Mg4TeSeCl4 (C2/m)

This crystal was modelled from Ca2TeCl2 (P-3m1) by replacing Ca by Mg, then replacing 50% of the Te by Se in an ordered pattern.

Method
VASP relaxed the cell in r2SCAN+D3(BJ), with PBE PAW potentials (Mg, Cl, Se, Te), a 450 eV cutoff, Gaussian smearing of 0.02 eV. That geometry also served for the hybrid HSE06+D3(BJ) (VASP). A copy was also relaxed with rev-vdW-DF2 (VASP).

Computing times, on virtual CPUs of a shared Intel Xeon server
Method | k-points | One run
r2SCAN+D3(BJ) (VASP) | 7×7×7 | 4.4 min on 4 CPUs
rev-vdW-DF2 (VASP) | 7×7×7 | 2.4 min on 2 CPUs
MS-B86bl (VASP) | 7×7×7 | 5.5 min on 2 CPUs
r2SCAN+D4 (VASP) | 7×7×7 | 7 min on 2 CPUs
DD-RSH-CAM (VASP) | 4×4×4 | 6.8 min on 16 CPUs
HSE06+D3(BJ) (VASP) | 4×4×4 | 7.4 min on 16 CPUs
One run is the wall time to compute the 10-atom cell from scratch, at fixed geometry with those k-points, plus any analysis of its bands, orbitals and charges, which differs between methods. One run of DD-RSH-CAM (VASP) leaves out the run for its permittivity.

Spin-orbit coupling is left out of the properties listed below, though the crystal holds Te.

Structure
The crystal is monoclinic (C2/m). Its primitive cell in extended XYZ format, in Å:
10
Lattice="-3.8222 0 0 0 6.627 0.0067 1.9111 3.3046 -8.9252" pbc="T T T"
Cl -1.911 5.55 -2.989
Cl 0 2.171 -2.955
Cl 0 4.381 -5.929
Cl -1.911 7.761 -5.964
Mg -1.911 5.463 -7.185
Mg 0 8.884 -7.265
Mg 0 4.469 -1.734
Mg -1.911 1.048 -1.653
Se 0 0 0
Te -1.911 3.314 0.003

Properties
Band gap (eV): r2SCAN+D3(BJ) gives 2.28, HSE06+D3(BJ) gives 2.54, rev-vdW-DF2 gives 1.74
Formation energy (eV/atom): r2SCAN+D3(BJ) gives −1.748, rev-vdW-DF2 gives −1.605
Volume per atom (Å³): r2SCAN+D3(BJ) gives 22.62, rev-vdW-DF2 gives 23.08
Bulk modulus (GPa): r2SCAN+D3(BJ) gives 31, rev-vdW-DF2 gives 28

In r2SCAN+D3(BJ) the gap is indirect; the valence edge is mainly Te p. The hybrid DD-RSH-CAM in the program VASP disagrees on the band gap, giving 3.36 eV.

Stability
At 0 K, rev-vdW-DF2 finds no imaginary vibration at the zone centre. Its r2SCAN+D3(BJ) energy of mixing from Mg2TeCl2 and Mg2SeCl2 in the P-3m1 structure is +15 meV/atom.